Computed properties of Pt2ZnSn4 (R-3m)

Pt2ZnSn4 was derived from Pt2AuSn4 (R-3m) by replacing Au by Zn.

The geometry is from r2SCAN (VASP, 450 eV cutoff) under symmetry constraints. Values from the machine-learned potential PET-OMAD-S follow a separate relaxation.

Computing times, on virtual CPUs of a shared Intel Xeon server
Method | k-points | One run
r2SCAN (VASP) | 10×10×10 | 3.6 min on 8 CPUs
OFR2 (VASP) | 10×10×10 | 3.5 min on 4 CPUs
PET-OMAD-S | n/a | under 1 s on 1 CPU
One run is the wall time to compute the 7-atom cell from scratch, at fixed geometry with those k-points, plus any analysis of its bands, orbitals and charges, which differs between methods.

The density of states is a broadened average over interpolated bands, and can be 20% or more from the value at the Fermi level itself.

The crystal is trigonal (R-3m). Its primitive cell in fractional coordinates:
a, b, c = 4.455, 4.455, 9.25 Å; α, β, γ = 90°, 103.94°, 120°
Sn 0.4044 0.2022 0.6066
Sn 0.5956 0.7978 0.3934
Sn 0.7716 0.3858 0.1573
Sn 0.2284 0.6142 0.8427
Pt 0.1945 0.0972 0.2917
Pt 0.8055 0.9028 0.7083
Zn 0 0 0

At 0 K, PET-OMAD-S finds no imaginary vibration in a supercell of 28 atoms.

Property | r2SCAN | PET-OMAD-S
Formation energy (eV/atom) | −0.390 | −0.421
Volume per atom (Å³) | 21.82 | 21.40
Bulk modulus (GPa) | n/a | 91
Density of states at E_F (states/eV per atom) | 0.34 | n/a

It has no band gap in r2SCAN, and the states at the Fermi level are mainly Sn p and Pt d.